Relaxed structures: Ti2CN

The amount of Zr in Ti2CN was varied, by putting it in place of one Ti atom (next to 6 N) in cells of 48, 24 and 12 atoms. In each cell the atoms and the lattice relaxed.

Ti2CN (Pmmm), relaxed in PBEsol (Quantum ESPRESSO):
{"group": "Pmmm", "cell": {"a": 3.005, "b": 4.248, "c": 9.017}, "sites": [["C", "1g", 0, 0.5, 0.5], ["C", "2s", 0.5, 0, 0.3303], ["N", "1b", 0.5, 0, 0], ["N", "2r", 0, 0.5, 0.1633], ["Ti", "1c", 0, 0, 0.5], ["Ti", "1f", 0.5, 0.5, 0], ["Ti", "2q", 0, 0, 0.1676], ["Ti", "2t", 0.5, 0.5, 0.3338]]}

Zr substituting for Ti (next to 6 N) in Ti2CN (Pmmm), 4.17% Zr, relaxed in PBEsol (Quantum ESPRESSO):
{"group": "Fmmm", "cell": {"a": 8.517, "b": 12.083, "c": 18.116}, "sites": [["C", "16j", 0.25, 0.25, 0.1655], ["C", "16m", 0, 0.1246, 0.2499], ["C", "16n", 0.2499, 0, 0.3347], ["N", "8e", 0.25, 0.25, 0], ["N", "8g", 0.2438, 0, 0.5], ["N", "16m", 0, 0.125, 0.4178], ["N", "16m", 0, 0.129, 0.0839], ["Ti", "4b", 0, 0, 0.5], ["Ti", "8h", 0, 0.2477, 0.5], ["Ti", "8i", 0, 0, 0.1684], ["Ti", "8i", 0, 0, 0.3327], ["Ti", "16k", 0.25, 0.125, 0.25], ["Ti", "16m", 0, 0.2499, 0.3326], ["Ti", "32p", 0.2472, 0.1259, 0.415], ["Zr", "4a", 0, 0, 0]]}

Zr substituting for Ti (next to 6 N) in Ti2CN (Pmmm), 8.33% Zr, relaxed in PBEsol (Quantum ESPRESSO):
{"group": "Fmmm", "cell": {"a": 6.067, "b": 8.553, "c": 18.18}, "sites": [["C", "8d", 0.25, 0, 0.25], ["C", "16m", 0, 0.2497, 0.3343], ["N", "8h", 0, 0.2439, 0], ["N", "16n", 0.2434, 0, 0.0844], ["Ti", "4a", 0, 0, 0], ["Ti", "8f", 0.25, 0.25, 0.25], ["Ti", "8i", 0, 0, 0.1676], ["Ti", "8i", 0, 0, 0.3312], ["Ti", "16j", 0.25, 0.25, 0.086], ["Zr", "4b", 0, 0, 0.5]]}

Zr substituting for Ti (next to 6 N) in Ti2CN (Pmmm), 16.7% Zr, relaxed in PBEsol (Quantum ESPRESSO):
12
Lattice="3.0571 0 0 0 4.319 0 0 0 9.1484" pbc="T T T"
N 1.529 0 0
Zr 1.529 2.159 0
Ti 0 0 1.608
N 0 2.159 1.592
C 1.529 0 3.043
Ti 1.529 2.159 3.101
Ti 0 0 4.574
C 0 2.159 4.574
Ti 1.529 2.159 6.048
C 1.529 0 6.106
Ti 0 0 7.541
N 0 2.159 7.556
